Relaxed structures: ZnSiO3

The amount of Al in ZnSiO3 was varied, by putting it in place of one Si atom in cells of 40 and 20 atoms. In each cell the atoms and the lattice relaxed.

Al substituting for Si in ZnSiO3 (R32), 12.5% Al, spin-polarized, relaxed in PBEsol (GPAW):
{"group": "R3", "cell": {"a": 9.842, "c": 12.869}, "sites": [["Al", "3a", 0, 0, 0.605], ["O", "9b", 0.0031, 0.1773, 0.0012], ["O", "9b", 0.0057, 0.8647, 0.4951], ["O", "9b", 0.0092, 0.1766, 0.6694], ["O", "9b", 0.0149, 0.6703, 0.6649], ["O", "9b", 0.033, 0.835, 0.8329], ["O", "9b", 0.0333, 0.3362, 0.8356], ["O", "9b", 0.1642, 0.6962, 0.8331], ["O", "9b", 0.1674, 0.015, 0.3324], ["Si", "3a", 0, 0, 0.4008], ["Si", "9b", 0.1657, 0.3361, 0.7325], ["Si", "9b", 0.1657, 0.8322, 0.9345], ["Zn", "3a", 0, 0, 0.1154], ["Zn", "3a", 0, 0, 0.8914], ["Zn", "9b", 0.1667, 0.3374, 0.4422], ["Zn", "9b", 0.1687, 0.8293, 0.2219]]}

Al substituting for Si in ZnSiO3 (R32), 25% Al, relaxed in PBEsol (GPAW):
20
Lattice="2.4613 -4.263 0 2.4613 4.263 0 -2.4613 -1.421 8.6333" pbc="T T T"
O 0.875 -1.524 0.019
O 3.165 0.004 0.019
O 0.882 1.52 0.019
Si 2.461 -1.421 0.853
Zn 0 0 1.399
O 1.806 -2.582 2.135
O 1.784 -0.273 2.135
O 1.333 2.855 2.135
Zn 2.461 1.421 2.925
Si 2.461 -1.421 3.469
O 0.91 -1.42 4.278
O 3.238 -0.078 4.278
O 0.774 1.498 4.278
Al 0 0 5.105
Zn 0 -2.842 5.749
O 1.783 -3.088 6.54
O -0.678 -1.174 6.54
O 1.356 0 6.54
Zn 2.461 -1.421 7.208
Si 0 0 7.759
